Relaxed structures: Sn2CSi

Superlattices of Sn2CSi and Pb2CSi were built with (100) interfaces. Each has n planes of Sn and then n of Pb, and n was varied. Indices refer to the conventional cell of the ordered crystal (P-4m2). On the cubic axes of the simpler crystal in which Si and C aren't told apart, (100) is of the type {110}. Each stands free: its atoms and lattice relaxed, so the two kinds of layer share one in-plane lattice. The two pure crystals are given unstrained, in the same structure.

SnPbCSi (Pmm2), 1 + 1 superlattice, relaxed in r2SCAN (VASP):
{"group": "Pmm2", "cell": {"a": 3.865, "b": 4.065, "c": 5.782}, "sites": [["C", "1a", 0, 0, 0.0102], ["Pb", "1b", 0, 0.5, 0.7912], ["Si", "1d", 0.5, 0.5, 0.4826], ["Sn", "1c", 0.5, 0, 0.216]]}

SnPbCSi (Pmm2), 1 + 1 superlattice, relaxed in PBEsol (VASP):
{"group": "Pmm2", "cell": {"a": 3.799, "b": 4.066, "c": 5.8}, "sites": [["C", "1a", 0, 0, 0.0086], ["Pb", "1b", 0, 0.5, 0.7959], ["Si", "1d", 0.5, 0.5, 0.4806], ["Sn", "1c", 0.5, 0, 0.215]]}

SnPbCSi (Pmm2), 1 + 1 superlattice, relaxed in LDA (GPAW):
{"group": "Pmm2", "cell": {"a": 3.773, "b": 4.017, "c": 5.728}, "sites": [["C", "1a", 0, 0, 0.0086], ["Pb", "1b", 0, 0.5, 0.7953], ["Si", "1d", 0.5, 0.5, 0.4817], ["Sn", "1c", 0.5, 0, 0.2144]]}

SnPbCSi (Pm), 2 + 2 superlattice, relaxed in PBEsol (VASP):
{"group": "Pm", "cell": {"a": 5.723, "b": 3.944, "c": 7.934, "beta": 90.01}, "sites": [["C", "1a", 0.0079, 0, 0.9906], ["C", "1a", 0.992, 0, 0.5108], ["Pb", "1a", 0.213, 0, 0.2517], ["Pb", "1b", 0.7826, 0.5, 0.9939], ["Si", "1b", 0.4895, 0.5, 0.7419], ["Si", "1b", 0.513, 0.5, 0.257], ["Sn", "1a", 0.2111, 0, 0.7482], ["Sn", "1b", 0.7908, 0.5, 0.5058]]}

SnPbCSi (Pmm2), 3 + 3 superlattice, relaxed in r2SCAN (VASP):
{"group": "Pmm2", "cell": {"a": 3.997, "b": 11.928, "c": 5.709}, "sites": [["C", "1b", 0, 0.5, 0.0061], ["C", "2g", 0, 0.1764, 0.9912], ["Pb", "1a", 0, 0, 0.7824], ["Pb", "2h", 0.5, 0.1731, 0.2155], ["Si", "1c", 0.5, 0, 0.4899], ["Si", "2h", 0.5, 0.3404, 0.5105], ["Sn", "1d", 0.5, 0.5, 0.2134], ["Sn", "2g", 0, 0.3391, 0.7868]]}

SnPbCSi (Pmm2), 3 + 3 superlattice, relaxed in PBEsol (VASP):
{"group": "Pmm2", "cell": {"a": 3.978, "b": 11.808, "c": 5.721}, "sites": [["C", "1b", 0, 0.5, 0.0061], ["C", "2g", 0, 0.1762, 0.992], ["Pb", "1a", 0, 0, 0.7855], ["Pb", "2h", 0.5, 0.1737, 0.2132], ["Si", "1c", 0.5, 0, 0.4906], ["Si", "2h", 0.5, 0.3414, 0.5114], ["Sn", "1d", 0.5, 0.5, 0.2087], ["Sn", "2g", 0, 0.339, 0.7879]]}

SnPbCSi (Pm), 4 + 4 superlattice, relaxed in r2SCAN (VASP):
{"group": "Pm", "cell": {"a": 5.713, "b": 3.964, "c": 16.032, "beta": 90.0}, "sites": [["C", "1a", 0.0084, 0, 0.9892], ["C", "1a", 0.0086, 0, 0.2511], ["C", "1a", 0.9915, 0, 0.511], ["C", "1a", 0.9934, 0, 0.7488], ["Pb", "1a", 0.2155, 0, 0.1204], ["Pb", "1a", 0.2158, 0, 0.3814], ["Pb", "1b", 0.7825, 0.5, 0.993], ["Pb", "1b", 0.7853, 0.5, 0.252], ["Si", "1b", 0.4899, 0.5, 0.8679], ["Si", "1b", 0.4918, 0.5, 0.6271], ["Si", "1b", 0.5118, 0.5, 0.1229], ["Si", "1b", 0.5142, 0.5, 0.3821], ["Sn", "1a", 0.2106, 0, 0.6292], ["Sn", "1a", 0.211, 0, 0.8683], ["Sn", "1b", 0.7834, 0.5, 0.7482], ["Sn", "1b", 0.7864, 0.5, 0.5072]]}

SnPbCSi (Pm), 4 + 4 superlattice, relaxed in PBEsol (VASP):
{"group": "Pm", "cell": {"a": 5.721, "b": 3.919, "c": 15.98, "beta": 90.01}, "sites": [["C", "1a", 0.0086, 0, 0.0111], ["C", "1a", 0.0089, 0, 0.749], ["C", "1a", 0.9924, 0, 0.4886], ["C", "1a", 0.9937, 0, 0.2512], ["Pb", "1a", 0.2109, 0, 0.6184], ["Pb", "1a", 0.2111, 0, 0.8799], ["Pb", "1b", 0.7835, 0.5, 0.0075], ["Pb", "1b", 0.7863, 0.5, 0.748], ["Si", "1b", 0.4908, 0.5, 0.1325], ["Si", "1b", 0.4926, 0.5, 0.3726], ["Si", "1b", 0.5135, 0.5, 0.8773], ["Si", "1b", 0.5166, 0.5, 0.6175], ["Sn", "1a", 0.2087, 0, 0.3705], ["Sn", "1a", 0.2088, 0, 0.1319], ["Sn", "1b", 0.7853, 0.5, 0.2519], ["Sn", "1b", 0.7883, 0.5, 0.4922]]}

Pb2CSi (P-4m2), relaxed in PBEsol (VASP):
{"group": "P-4m2", "cell": {"a": 4.035, "c": 5.85}, "sites": [["C", "1a", 0, 0, 0], ["Pb", "2g", 0, 0.5, 0.2137], ["Si", "1c", 0.5, 0.5, 0.5]]}

Pb2CSi (P-4m2), relaxed in LDA (GPAW):
{"group": "P-4m2", "cell": {"a": 3.988, "c": 5.786}, "sites": [["C", "1a", 0, 0, 0], ["Pb", "2g", 0, 0.5, 0.2133], ["Si", "1c", 0.5, 0.5, 0.5]]}
